La4Ni3PtSn2 (Cm)

La4Ni3PtSn2 was built from La2Ni2Sn (Cmmm) by replacing 25% of the Ni by Pt in an ordered pattern.

The geometry is from r2SCAN (VASP, 450 eV cutoff) under symmetry constraints. Values from PBEsol (VASP) and the machine-learned potential MACE-MPA-0 follow a separate relaxation.

Computing times, on virtual CPUs of a shared Intel Xeon server
Method | k-points | One run
r2SCAN (VASP) | 6×6×5 | not given
PBEsol (VASP) | 6×6×5 | not given
MACE-MPA-0 | n/a | under 1 s on 1 CPU
PBEsol+DMFT (w2dynamics) | 6×6×6 | 12 min on 16 CPUs
One run is the wall time to compute the 10-atom cell from scratch, at fixed geometry with those k-points, plus any analysis of its bands, orbitals and charges, which differs between methods. DMFT's k-points and times are for primitive cells, which can have fewer atoms, and one run covers its bands and all the iterations of its loop.

The properties listed below are for a state with no moment on Ni. The density of states is a broadened average over interpolated bands, and can be 20% or more from the value at the Fermi level itself.

Formation energy (eV/atom): r2SCAN gives −0.711, PBEsol gives −0.679, MACE-MPA-0 gives −0.699
Volume per atom (Å³): r2SCAN gives 23.55, PBEsol gives 22.65, MACE-MPA-0 gives 23.67
Density of states within 0.4 eV of E_F (states/eV per atom): r2SCAN gives 0.71, PBEsol gives 0.73

It has no band gap in r2SCAN. PBEsol in the program GPAW has no result, as it didn't converge within the allowed steps. Dynamical mean-field theory (PBEsol+DMFT in w2dynamics; U = 8.5 eV and J = 0.93 eV on Ni d; no 4f states) describes the paramagnet at 600 K. Such results depend on U and J. The paramagnet is a Fermi liquid. It has a mass enhancement of 1.2 and no large unscreened d moment.

At 0 K, MACE-MPA-0 finds it unstable, with imaginary vibration at the zone centre (down to 27i cm⁻¹). Its r2SCAN energy of mixing from La2Ni2Sn and La2Pt2Sn in the Cmmm structure is −8 meV/atom.

The crystal is monoclinic, Cm (No. 8), with a = 8.456 Å, b = 7.753 Å, c = 7.491 Å, β = 106.4°. Its sites are Pt 2a (0.899, 0, 0.597); Ni 2a (0.403, 0, 0.606), 2a (0.114, 0, 0.394), 2a (0.582, 0, 0.388); Sn 2a (0.003, 0, 0.011), 2a (0.499, 0, 0.999); La 4b (0.318, 0.249, 0.270), 4b (0.183, 0.250, 0.732).